Trigonal TaCrMoC3 from first principles

TaCrMoC3 was built from TaWMoC3 (P3m1; itself made from TaC by substitution) by replacing W by Cr.

How was it computed?
VASP relaxed the cell in PBE, with PBE PAW potentials (C, Cr_pv, Mo_sv, Ta_pv), a 520 eV cutoff, Gaussian smearing of 0.1 eV. A copy was also relaxed with the machine-learned potential MACE-MPA-0, r2SCAN (our DFT code) and PBEsol (our DFT code).

Computing times, on virtual CPUs of a shared Intel Xeon (Granite Rapids) server
Method | k-points | One run
PBE (VASP) | 13×13×5 | not given
PBEsol (our DFT code) | 13×13×5 | 71 s on 1 CPU
r2SCAN (our DFT code) | 13×13×5 | 2.1 min on 2 CPUs
MACE-MPA-0 | n/a | under 1 s on 1 CPU
One run is the wall time to compute the 6-atom cell from scratch, at fixed geometry with those k-points, plus any analysis of its bands, orbitals and charges, which differs between methods.

The density of states is a broadened average over interpolated bands, and can be 20% or more from the value at the Fermi level itself. The formation energy's elemental references include diamond-cubic C. The spins were started parallel, and another order may lie lower.

Where are the atoms?
{"space_group": "P3m1 (No. 156)", "abc_angstrom": [3.095, 3.095, 7.35], "angles": [90, 90, 120], "sites": [["C", "1b", 0.3333, 0.6667, 0.8486], ["C", "1a", 0, 0, 0.4967], ["C", "1c", 0.6667, 0.3333, 0.1523], ["Mo", "1b", 0.3333, 0.6667, 0.3236], ["Ta", "1c", 0.6667, 0.3333, 0.675], ["Cr", "1a", 0, 0, 0.0038]]}

What does the calculation predict?
Property | PBE | MACE-MPA-0 | r2SCAN | PBEsol
Formation energy (eV/atom) | −0.135 | −0.153 | −0.206 | −0.156
Spin moment per atom (μB) | 0.28 | n/a | 0.37 | 0.24
Volume per atom (Å³) | 10.16 | 10.03 | 10.21 | 9.85
Density of states at E_F (states/eV per atom) | 0.46 | n/a | 0.45 | 0.46

It has no band gap in PBE, and the states at the Fermi level are mainly Cr d and Mo d.

What is known of its stability?
At 0 K, MACE-MPA-0 finds it unstable, with imaginary vibration at the zone centre (down to 39i cm⁻¹).